Relaxed structures: PdNiSi2

Films of PdNiSi2 were cut with (001) or (100) faces. Each has the bulk's composition, and bare surfaces. Indices refer to the conventional cell of the ordered crystal (P21). The in-plane lattice was held at the bulk's, and all atoms relaxed.

The (001) surface of PdNiSi2 (P21), 9.3 Å film, relaxed in PBEsol (VASP):
16
Lattice="4.502 0 0 0 4.8217 0 0 0 20.741" pbc="T T F"
Si 0.29 4.11 6.617
Pd 2.58 3.103 6.66
Si 2.576 0.71 7.165
Ni 0.323 1.616 7.354
Si 1.438 3.18 8.78
Ni 3.769 4.131 8.91
Si 3.804 1.735 9.478
Pd 1.525 0.702 9.664
Pd 2.407 3.113 11.077
Si 0.128 4.145 11.263
Ni 0.163 1.721 11.831
Si 2.494 0.769 11.961
Ni 3.609 4.027 13.387
Si 1.356 3.121 13.576
Pd 1.353 0.692 14.081
Si 3.642 1.699 14.124
